Relaxed structures: CuAl5

One point defect at a time was put into CuAl5: Al vacancy (site 2 of 3); Cu-on-Al antisite (site 3 of 3); O interstitial. The perfect cell has 24 atoms. Its lattice was held, and the atoms relaxed.

A neutral Al vacancy (site 2 of 3) in CuAl5 (P-3m1), 24-atom cell, relaxed in r2SCAN (VASP):
{"group": "P-3m1", "cell": {"a": 5.612, "c": 13.249}, "sites": [["Al", "2d", "1/3", "2/3", 0.1748], ["Al", "2d", "1/3", "2/3", 0.6534], ["Al", "3e", 0, 0.5, 0], ["Al", "6i", 0.164, 0.3279, 0.8282], ["Al", "6i", 0.1668, 0.3335, 0.3487], ["Cu", "1b", 0, 0, 0.5], ["Cu", "3f", 0, 0.5, 0.5]]}

A neutral Al vacancy (site 2 of 3) in CuAl5 (P-3m1), 24-atom cell, relaxed in PBEsol (GPAW):
{"group": "P-3m1", "cell": {"a": 5.652, "c": 13.273}, "sites": [["Al", "2d", "1/3", "2/3", 0.1759], ["Al", "2d", "1/3", "2/3", 0.6522], ["Al", "3e", 0, 0.5, 0], ["Al", "6i", 0.1637, 0.3274, 0.828], ["Al", "6i", 0.1668, 0.3335, 0.35], ["Cu", "1b", 0, 0, 0.5], ["Cu", "3f", 0, 0.5, 0.5]]}

A neutral Cu-on-Al antisite (site 3 of 3) in CuAl5 (P-3m1), 24-atom cell, relaxed in r2SCAN (VASP):
{"group": "P3m1", "cell": {"a": 5.612, "c": 13.249}, "sites": [["Al", "1a", 0, 0, 0.1743], ["Al", "1b", "1/3", "2/3", 0.3512], ["Al", "1b", "1/3", "2/3", 0.8247], ["Al", "1c", "2/3", "1/3", 0.9987], ["Al", "3d", 0.0002, 0.5001, 0.6503], ["Al", "3d", 0.1664, 0.3329, 0.9981], ["Al", "3d", 0.3331, 0.1665, 0.3492], ["Al", "3d", 0.3334, 0.1667, 0.8223], ["Al", "3d", 0.5, 0.0001, 0.1745], ["Cu", "1a", 0, 0, 0.6627], ["Cu", "1c", "2/3", "1/3", 0.5002], ["Cu", "3d", 0.1638, 0.3275, 0.5016]]}

A neutral Cu-on-Al antisite (site 3 of 3) in CuAl5 (P-3m1), 24-atom cell, relaxed in PBEsol (GPAW):
{"group": "P3m1", "cell": {"a": 5.652, "c": 13.273}, "sites": [["Al", "1a", 0, 0, 0.1752], ["Al", "1b", "1/3", "2/3", 0.3541], ["Al", "1b", "1/3", "2/3", 0.8236], ["Al", "1c", "2/3", "1/3", 0.9986], ["Al", "3d", 0.0004, 0.5002, 0.1755], ["Al", "3d", 0.0005, 0.5003, 0.6487], ["Al", "3d", 0.1664, 0.3327, 0.9979], ["Al", "3d", 0.3331, 0.1666, 0.3505], ["Al", "3d", 0.3333, 0.1666, 0.8209], ["Cu", "1a", 0, 0, 0.6618], ["Cu", "1c", "2/3", "1/3", 0.5001], ["Cu", "3d", 0.1617, 0.3235, 0.502]]}

A neutral O interstitial in CuAl5 (P-3m1), 24-atom cell, relaxed in r2SCAN (VASP):
{"group": "P3m1", "cell": {"a": 5.612, "c": 13.249}, "sites": [["Al", "1a", 0, 0, 0.3569], ["Al", "1a", 0, 0, 0.8239], ["Al", "1b", "1/3", "2/3", 0.9893], ["Al", "1c", "2/3", "1/3", 0.1815], ["Al", "1c", "2/3", "1/3", 0.6512], ["Al", "3d", 0.1572, 0.3144, 0.1828], ["Al", "3d", 0.1667, 0.3334, 0.6521], ["Al", "3d", 0.3327, 0.1664, 0.9986], ["Al", "3d", 0.5002, 0.0005, 0.3536], ["Al", "3d", 0.5023, 0.0046, 0.8234], ["Cu", "1b", "1/3", "2/3", 0.5031], ["Cu", "3d", 0.3343, 0.1671, 0.503], ["O", "1b", "1/3", "2/3", 0.1294]]}

A neutral O interstitial in CuAl5 (P-3m1), 24-atom cell, relaxed in PBEsol (GPAW):
{"group": "P3m1", "cell": {"a": 5.652, "c": 13.273}, "sites": [["Al", "1a", 0, 0, 0.3587], ["Al", "1a", 0, 0, 0.8233], ["Al", "1b", "1/3", "2/3", 0.9881], ["Al", "1c", "2/3", "1/3", 0.1824], ["Al", "1c", "2/3", "1/3", 0.6496], ["Al", "3d", 0.1566, 0.3133, 0.1842], ["Al", "3d", 0.1667, 0.3333, 0.6505], ["Al", "3d", 0.3327, 0.1664, 0.9995], ["Al", "3d", 0.5002, 0.0005, 0.3545], ["Al", "3d", 0.5026, 0.0052, 0.8224], ["Cu", "1b", "1/3", "2/3", 0.5027], ["Cu", "3d", 0.3353, 0.1676, 0.5028], ["O", "1b", "1/3", "2/3", 0.1295]]}
